Relaxed structures: Ca2ScNbO6

Hydrostatic pressure was applied to Ca2ScNbO6. The atoms and the lattice relaxed at each pressure.

Ca2ScNbO6 (P4/mmm), unstable to distortion according to a learned potential, relaxed in PBEsol (Quantum ESPRESSO):
{"group": "P4/mmm", "cell": {"a": 3.984, "c": 8.027}, "sites": [["Ca", "2g", 0, 0, 0.2096], ["Nb", "1d", 0.5, 0.5, 0.5], ["O", "2e", 0, 0.5, 0.5], ["O", "2f", 0, 0.5, 0], ["O", "2h", 0.5, 0.5, 0.2588], ["Sc", "1c", 0.5, 0.5, 0]]}

Ca2ScNbO6 (P4/mmm), at 1.5 GPa, relaxed in PBEsol (Quantum ESPRESSO):
{"group": "P4/mmm", "cell": {"a": 3.973, "c": 8.001}, "sites": [["Ca", "2g", 0, 0, 0.2098], ["Nb", "1d", 0.5, 0.5, 0.5], ["O", "2e", 0, 0.5, 0.5], ["O", "2f", 0, 0.5, 0], ["O", "2h", 0.5, 0.5, 0.2585], ["Sc", "1c", 0.5, 0.5, 0]]}

Ca2ScNbO6 (P4/mmm), at 3 GPa, relaxed in PBEsol (Quantum ESPRESSO):
{"group": "P4/mmm", "cell": {"a": 3.963, "c": 7.976}, "sites": [["Ca", "2g", 0, 0, 0.2101], ["Nb", "1d", 0.5, 0.5, 0.5], ["O", "2e", 0, 0.5, 0.5], ["O", "2f", 0, 0.5, 0], ["O", "2h", 0.5, 0.5, 0.2583], ["Sc", "1c", 0.5, 0.5, 0]]}

Ca2ScNbO6 (P4/mmm), at 4.5 GPa, relaxed in PBEsol (Quantum ESPRESSO):
{"group": "P4/mmm", "cell": {"a": 3.952, "c": 7.952}, "sites": [["Ca", "2g", 0, 0, 0.2103], ["Nb", "1d", 0.5, 0.5, 0.5], ["O", "2e", 0, 0.5, 0.5], ["O", "2f", 0, 0.5, 0], ["O", "2h", 0.5, 0.5, 0.2581], ["Sc", "1c", 0.5, 0.5, 0]]}
